Relaxed structures: ZrN

In ZrN, every Zr atom was replaced by Sc, Ti, Nb or Hf. Each began in the structure of ZrN, and the atoms and the lattice relaxed within its symmetry.

ZrN (Fm-3m), relaxed in LDA (VASP):
{"group": "Fm-3m", "cell": {"a": 4.531}, "sites": [["N", "4a", 0, 0, 0], ["Zr", "4b", 0, 0, 0.5]]}

ScN (Fm-3m), relaxed in LDA (VASP):
{"group": "Fm-3m", "cell": {"a": 4.436}, "sites": [["N", "4a", 0, 0, 0], ["Sc", "4b", 0, 0, 0.5]]}

TiN (Fm-3m), relaxed in LDA (VASP):
{"group": "Fm-3m", "cell": {"a": 4.176}, "sites": [["N", "4a", 0, 0, 0], ["Ti", "4b", 0, 0, 0.5]]}

NbN (Fm-3m), unstable to distortion according to a learned potential, relaxed in LDA (VASP):
{"group": "Fm-3m", "cell": {"a": 4.357}, "sites": [["N", "4a", 0, 0, 0], ["Nb", "4b", 0, 0, 0.5]]}

HfN (Fm-3m), relaxed in LDA (VASP):
{"group": "Fm-3m", "cell": {"a": 4.464}, "sites": [["Hf", "4b", 0, 0, 0.5], ["N", "4a", 0, 0, 0]]}

HfN (Fm-3m), relaxed in PBE (CP2K):
{"group": "Fm-3m", "cell": {"a": 4.516}, "sites": [["Hf", "4b", 0, 0, 0.5], ["N", "4a", 0, 0, 0]]}

NbN (Fm-3m), held on the lattice of ZrN, relaxed in LDA (VASP):
{"group": "Fm-3m", "cell": {"a": 4.531}, "sites": [["N", "4a", 0, 0, 0], ["Nb", "4b", 0, 0, 0.5]]}

NbN (Fm-3m), held on the lattice of ZrN, relaxed in r2SCAN (VASP):
{"group": "Fm-3m", "cell": {"a": 4.588}, "sites": [["N", "4a", 0, 0, 0], ["Nb", "4b", 0, 0, 0.5]]}
